Relaxed structures: TiPd2Te4Se2

In TiPd2Te4Se2, every Ti atom was replaced by V, Sn or Hf. Each began in the structure of TiPd2Te4Se2, and the atoms and the lattice relaxed within its symmetry.

SnPd2Te4Se2 (P3m1), held on the lattice of TiPd2Te4Se2, relaxed in PBE+D3(BJ) (VASP):
{"group": "P3m1", "cell": {"a": 3.848, "c": 16.139}, "sites": [["Pd", "1a", 0, 0, 0.0108], ["Pd", "1a", 0, 0, 0.3117], ["Se", "1b", "1/3", "2/3", 0.2329], ["Se", "1b", "1/3", "2/3", 0.9315], ["Sn", "1a", 0, 0, 0.6726], ["Te", "1b", "1/3", "2/3", 0.5459], ["Te", "1c", "2/3", "1/3", 0.0993], ["Te", "1c", "2/3", "1/3", 0.4027], ["Te", "1c", "2/3", "1/3", 0.7925]]}
